Relaxed structures: TiCoNiSi6

In TiCoNiSi6, one Ni atom in 4 was replaced by Mn, Cu or Ag. All runs used one cell of 36 atoms, in which the atoms and the lattice relaxed.

TiCoNiSi6 (Cm), relaxed in LDA:
{"group": "Cm", "cell": {"a": 5.097, "b": 5.099, "c": 9.748, "beta": 105.14}, "sites": [["Co", "2a", 0.1558, 0.5, 0.3116], ["Ni", "2a", 0.0101, 0, 0.02], ["Si", "4b", 0.1825, 0.2501, 0.865], ["Si", "4b", 0.3354, 0.2499, 0.1707], ["Si", "4b", 0.4826, 0.2501, 0.4652], ["Ti", "2a", 0.3333, 0, 0.6667]]}

Mn substituting for Ni in TiCoNiSi6 (Cm), 1 in 4, relaxed in LDA:
36
Lattice="0.0013 -7.2065 -0.0002 7.2065 -0.0013 0.0002 -1.801 -1.801 9.4486" pbc="T T T"
Si 1.784 -7.21 1.247
Si -0.002 -5.424 1.247
Si 5.429 -7.212 1.29
Si 3.609 -5.418 1.28
Si 1.79 -3.599 1.28
Si 5.417 -3.6 1.301
Si -0.004 -1.778 1.29
Si 3.607 -1.79 1.301
Ti 1.802 -5.406 3.142
Ti 5.406 -5.403 3.157
Ti 1.804 -1.802 3.157
Ti 5.401 -1.807 3.174
Si 1.794 -7.209 5.03
Si -0.001 -5.414 5.03
Si 3.605 -5.408 5.021
Si 1.8 -3.603 5.021
Si 5.413 -7.205 5.084
Si 5.407 -3.61 5.079
Si 0.003 -1.794 5.084
Si 3.598 -1.801 5.079
Co 0.023 -7.184 6.511
Co 3.581 -7.181 6.485
Co 0.027 -3.627 6.485
Co 3.577 -3.63 6.477
Si 5.4 -7.216 7.842
Si 3.602 -5.403 7.843
Si 1.805 -3.606 7.843
Si 5.403 -3.592 7.806
Si -0.009 -1.808 7.842
Si 3.616 -1.804 7.806
Si 1.808 -7.204 7.856
Si 0.004 -5.4 7.856
Mn 5.391 -1.816 9.226
Ni 1.809 -5.398 9.287
Ni 5.399 -5.383 9.258
Ni 1.825 -1.809 9.258

Cu substituting for Ni in TiCoNiSi6 (Cm), 1 in 4, relaxed in LDA:
36
Lattice="0.0007 -7.2132 0.0002 7.2132 -0.0007 -0.0002 -1.8033 -1.8033 9.447" pbc="T T T"
Si 1.837 -7.213 1.313
Si 5.379 -7.214 1.312
Si 0.001 -5.377 1.313
Si 3.606 -5.403 1.28
Si 1.811 -3.607 1.28
Si 5.404 -3.608 1.279
Si 0 -1.835 1.312
Si 3.606 -1.81 1.279
Ti 1.808 -5.406 3.155
Ti 5.406 -5.407 3.153
Ti 1.807 -1.807 3.153
Ti 5.406 -1.808 3.153
Si 5.411 -7.212 5.047
Si 5.408 -3.608 5.049
Si 0.002 -1.803 5.047
Si 3.606 -1.806 5.049
Si 1.803 -7.212 5.051
Si 0.002 -5.411 5.051
Si 3.606 -5.409 5.053
Si 1.805 -3.607 5.053
Co 0.002 -7.212 6.499
Co 3.605 -7.212 6.497
Co 0.002 -3.608 6.497
Co 3.605 -3.609 6.502
Si 1.804 -7.206 7.832
Si 5.41 -7.187 7.797
Si 0.008 -5.41 7.832
Si 3.598 -5.411 7.833
Si 1.803 -3.615 7.833
Si 5.411 -3.635 7.798
Si 0.027 -1.804 7.797
Si 3.579 -1.803 7.798
Ni 1.803 -5.411 9.261
Ni 5.411 -5.411 9.255
Ni 1.803 -1.803 9.255
Cu 5.411 -1.803 9.272

Ag substituting for Ni in TiCoNiSi6 (Cm), 1 in 4, relaxed in LDA:
36
Lattice="0.0002 -7.2162 -0.0002 7.2162 -0.0002 0.0002 -1.8037 -1.8037 9.5911" pbc="T T T"
Si 3.61 -5.404 1.304
Si 1.812 -3.607 1.304
Si 5.403 -3.606 1.316
Si 3.611 -1.814 1.316
Si 1.902 -7.22 1.424
Si 5.317 -7.219 1.438
Si -0.004 -5.314 1.424
Si -0.003 -1.9 1.438
Ti 1.824 -5.393 3.208
Ti 5.392 -5.393 3.221
Ti 1.824 -1.824 3.221
Ti 5.394 -1.823 3.236
Si 1.798 -7.206 5.1
Si 5.418 -7.207 5.131
Si 0.011 -5.418 5.1
Si 3.599 -5.407 5.107
Si 1.809 -3.618 5.107
Si 5.408 -3.617 5.138
Si 0.009 -1.798 5.131
Si 3.6 -1.808 5.138
Co 0.024 -7.192 6.579
Co 3.583 -7.192 6.567
Co 0.025 -3.633 6.567
Co 3.585 -3.631 6.576
Si 5.409 -7.126 7.819
Si 5.414 -3.698 7.817
Si 0.091 -1.808 7.819
Si 3.519 -1.802 7.817
Si 1.807 -7.194 7.963
Si 0.022 -5.41 7.963
Si 3.586 -5.411 7.959
Si 1.805 -3.63 7.959
Ni 1.807 -5.409 9.422
Ni 5.409 -5.408 9.392
Ni 1.809 -1.807 9.392
Ag 5.41 -1.807 9.413
